Relaxed structures: LaZnAsN

Films of LaZnAsN with (11-20) faces were cut to different thicknesses. Each has the bulk's composition, and bare surfaces. Indices refer to the conventional cell of the ordered crystal (P63mc). The in-plane lattice was held at the bulk's, and all atoms relaxed.

LaZnAsN (P63mc), relaxed in PBEsol:
{"group": "P6_3mc", "cell": {"a": 3.994, "c": 11.459}, "sites": [["As", "2b", "1/3", "2/3", 0.2962], ["La", "2b", "1/3", "2/3", 0.9984], ["N", "2a", 0, 0, 0.0465], ["Zn", "2a", 0, 0, 0.2141]]}

The (11-20) surface of LaZnAsN (P63mc), 4.0 Å film, relaxed in r2SCAN:
16
Lattice="11.7872 0 0 0 6.9457 0 0 0 14.9969" pbc="T T F"
As 8.218 1.161 6.274
As 2.325 5.785 6.274
La 0.145 1.133 6.453
La 6.038 5.812 6.453
N 11.165 3.09 7.188
N 5.271 3.856 7.188
Zn 9.288 3.006 7.342
Zn 3.395 3.939 7.342
Zn 3.395 0.467 7.655
Zn 9.288 6.479 7.655
N 5.271 0.383 7.809
N 11.165 6.563 7.809
La 6.038 2.339 8.544
La 0.145 4.606 8.544
As 2.325 2.312 8.723
As 8.218 4.634 8.723

The (11-20) surface of LaZnAsN (P63mc), 4.0 Å film, relaxed in PBEsol:
16
Lattice="11.4587 0 0 0 6.9175 0 0 0 14.9969" pbc="T T F"
As 7.952 1.174 6.275
As 2.222 5.744 6.275
La 0.152 1.144 6.451
La 5.882 5.773 6.451
N 10.888 3.115 7.148
N 5.159 3.803 7.148
Zn 9.021 3.02 7.334
Zn 3.292 3.897 7.334
Zn 3.292 0.438 7.663
Zn 9.021 6.479 7.663
N 5.159 0.344 7.849
N 10.888 6.574 7.849
La 5.882 2.315 8.546
La 0.152 4.603 8.546
As 2.222 2.285 8.722
As 7.952 4.633 8.722

The (11-20) surface of LaZnAsN (P63mc), 6.0 Å film, relaxed in r2SCAN:
24
Lattice="11.7872 0 0 0 6.9457 0 0 0 16.9938" pbc="T T F"
As 8.365 1.025 6.396
As 2.471 5.921 6.396
La 11.733 1.105 6.539
La 5.839 5.841 6.539
N 11.15 3.221 6.803
N 5.256 3.725 6.803
Zn 9.293 3.162 7.011
Zn 3.399 3.784 7.011
N 11.256 0.031 8.497
Zn 9.296 0.093 8.497
As 2.304 2.18 8.497
La 6.088 2.346 8.497
La 0.194 4.599 8.497
As 8.197 4.766 8.497
Zn 3.402 6.853 8.497
N 5.362 6.914 8.497
Zn 9.293 3.162 9.983
Zn 3.399 3.784 9.983
N 11.15 3.221 10.191
N 5.256 3.725 10.191
La 11.733 1.105 10.455
La 5.839 5.841 10.455
As 8.365 1.025 10.597
As 2.471 5.921 10.597

The (11-20) surface of LaZnAsN (P63mc), 6.0 Å film, relaxed in PBEsol:
24
Lattice="11.4587 0 0 0 6.9175 0 0 0 16.9938" pbc="T T F"
As 8.116 1.022 6.374
As 2.387 5.896 6.374
La 11.417 1.099 6.549
La 5.688 5.819 6.549
N 10.867 3.217 6.804
N 5.137 3.701 6.804
Zn 9.016 3.144 7.033
Zn 3.286 3.774 7.033
N 10.964 0.028 8.497
Zn 9.012 0.141 8.497
As 2.22 2.141 8.497
La 5.931 2.325 8.497
La 0.201 4.592 8.497
As 7.949 4.776 8.497
Zn 3.282 6.776 8.497
N 5.234 6.889 8.497
Zn 9.016 3.144 9.961
Zn 3.286 3.774 9.961
N 10.867 3.217 10.189
N 5.137 3.701 10.189
La 11.417 1.099 10.444
La 5.688 5.819 10.444
As 8.116 1.022 10.62
As 2.387 5.896 10.62

The (11-20) surface of LaZnAsN (P63mc), 8.0 Å film, relaxed in r2SCAN:
32
Lattice="11.7872 0 0 0 6.9457 0 0 0 18.9907" pbc="T T F"
As 8.363 0.939 6.426
As 2.469 6.007 6.426
La 11.714 1.079 6.524
La 5.821 5.867 6.524
N 11.147 3.179 6.824
N 5.253 3.766 6.824
Zn 9.299 3.052 7.091
Zn 3.405 3.894 7.091
La 5.986 2.302 8.448
La 0.092 4.644 8.448
Zn 9.308 0.082 8.53
N 11.244 0.055 8.507
As 2.358 2.215 8.458
As 8.252 4.731 8.458
Zn 3.414 6.863 8.53
N 5.351 6.89 8.507
La 0.092 1.171 10.542
As 8.252 1.258 10.533
Zn 3.414 3.391 10.46
N 5.351 3.417 10.484
N 11.244 3.528 10.484
Zn 9.308 3.555 10.46
As 2.358 5.688 10.533
La 5.986 5.775 10.542
Zn 3.405 0.421 11.899
Zn 9.299 6.524 11.899
N 5.253 0.294 12.167
N 11.147 6.652 12.167
La 5.821 2.394 12.466
La 11.714 4.552 12.466
As 2.469 2.534 12.565
As 8.363 4.411 12.565

The (11-20) surface of LaZnAsN (P63mc), 8.0 Å film, relaxed in PBEsol:
32
Lattice="11.4587 0 0 0 6.9175 0 0 0 18.9907" pbc="T T F"
As 8.128 0.929 6.43
As 2.399 5.989 6.43
La 11.396 1.066 6.55
La 5.667 5.852 6.55
N 10.862 3.168 6.828
N 5.133 3.749 6.828
Zn 9.022 3.04 7.11
Zn 3.293 3.878 7.11
As 2.26 2.184 8.442
La 5.833 2.281 8.443
La 0.104 4.637 8.443
As 7.989 4.734 8.442
N 10.957 0.057 8.535
N 5.227 6.86 8.535
Zn 9.027 0.114 8.56
Zn 3.297 6.804 8.56
Zn 3.297 3.345 10.43
Zn 9.027 3.572 10.43
La 0.104 1.178 10.548
As 7.989 1.275 10.549
N 5.227 3.401 10.455
N 10.957 3.516 10.455
As 2.26 5.642 10.549
La 5.833 5.74 10.548
Zn 3.293 0.419 11.88
Zn 9.022 6.498 11.88
N 5.133 0.29 12.163
N 10.862 6.627 12.163
La 5.667 2.393 12.441
La 11.396 4.524 12.441
As 2.399 2.53 12.561
As 8.128 4.388 12.561

The (11-20) surface of LaZnAsN (P63mc), 10.0 Å film, relaxed in r2SCAN:
40
Lattice="11.7872 0 0 0 6.9457 0 0 0 20.9876" pbc="T T F"
As 8.369 0.975 6.332
As 2.476 5.97 6.332
La 11.741 1.084 6.509
La 5.847 5.862 6.509
N 11.134 3.139 6.927
N 5.24 3.807 6.927
Zn 9.279 3.042 7.163
Zn 3.386 3.904 7.163
Zn 9.288 0.031 8.406
N 11.232 0.022 8.448
Zn 3.394 6.915 8.406
N 5.338 6.924 8.448
As 2.318 2.215 8.532
La 6.054 2.284 8.466
La 0.16 4.661 8.466
As 8.212 4.73 8.532
As 8.397 1.178 10.494
La 11.673 1.218 10.494
N 5.343 3.331 10.494
Zn 3.414 3.389 10.494
Zn 9.308 3.557 10.494
N 11.237 3.615 10.494
La 5.779 5.727 10.494
As 2.503 5.768 10.494
N 11.232 0.022 12.54
As 2.318 2.215 12.456
La 6.054 2.284 12.521
La 0.16 4.661 12.521
As 8.212 4.73 12.456
N 5.338 6.924 12.54
Zn 9.288 0.031 12.582
Zn 3.394 6.915 12.582
Zn 9.279 3.042 13.824
Zn 3.386 3.904 13.824
N 11.134 3.139 14.06
N 5.24 3.807 14.06
La 11.741 1.084 14.479
La 5.847 5.862 14.479
As 8.369 0.975 14.655
As 2.476 5.97 14.655

The (11-20) surface of LaZnAsN (P63mc), 10.0 Å film, relaxed in PBEsol:
40
Lattice="11.4587 0 0 0 6.9175 0 0 0 20.9876" pbc="T T F"
As 8.133 0.987 6.317
As 2.404 5.931 6.317
La 11.442 1.073 6.531
La 5.712 5.845 6.531
N 10.858 3.124 6.951
N 5.128 3.793 6.951
Zn 9.01 3.027 7.202
Zn 3.281 3.891 7.202
Zn 9.006 0.051 8.398
Zn 3.277 6.866 8.398
N 10.942 0.021 8.459
As 2.225 2.194 8.545
La 5.894 2.266 8.484
La 0.164 4.651 8.484
As 7.955 4.723 8.545
N 5.213 6.897 8.459
As 8.13 1.146 10.494
La 11.341 1.211 10.494
N 5.208 3.317 10.494
Zn 3.283 3.398 10.494
Zn 9.013 3.519 10.494
N 10.937 3.6 10.494
La 5.612 5.706 10.494
As 2.401 5.772 10.494
As 2.225 2.194 12.443
As 7.955 4.723 12.443
N 10.942 0.021 12.528
La 5.894 2.266 12.504
La 0.164 4.651 12.504
N 5.213 6.897 12.528
Zn 9.006 0.051 12.589
Zn 3.277 6.866 12.589
Zn 9.01 3.027 13.785
Zn 3.281 3.891 13.785
N 10.858 3.124 14.037
N 5.128 3.793 14.037
La 11.442 1.073 14.456
La 5.712 5.845 14.456
As 8.133 0.987 14.67
As 2.404 5.931 14.67
